Relaxed structures: Hf2Pd

In Hf2Pd, every Hf atom was replaced by Zr or Bi. Each began in the structure of Hf2Pd, and the atoms and the lattice relaxed within its symmetry.

Hf2Pd (I4/mmm), relaxed in optB88-vdW (CP2K):
{"group": "I4/mmm", "cell": {"a": 3.282, "c": 10.845}, "sites": [["Hf", "4e", 0, 0, 0.3417], ["Pd", "2a", 0, 0, 0]]}

Zr2Pd (I4/mmm), relaxed in r2SCAN+rVV10 (VASP):
{"group": "I4/mmm", "cell": {"a": 3.331, "c": 10.728}, "sites": [["Pd", "2a", 0, 0, 0], ["Zr", "4e", 0, 0, 0.3435]]}

Zr2Pd (I4/mmm), relaxed in optB88-vdW (CP2K):
{"group": "I4/mmm", "cell": {"a": 3.355, "c": 10.816}, "sites": [["Pd", "2a", 0, 0, 0], ["Zr", "4e", 0, 0, 0.3435]]}

Bi2Pd (I4/mmm), relaxed in optB88-vdW (CP2K):
{"group": "I4/mmm", "cell": {"a": 3.47, "c": 13.318}, "sites": [["Bi", "4e", 0, 0, 0.3652], ["Pd", "2a", 0, 0, 0]]}
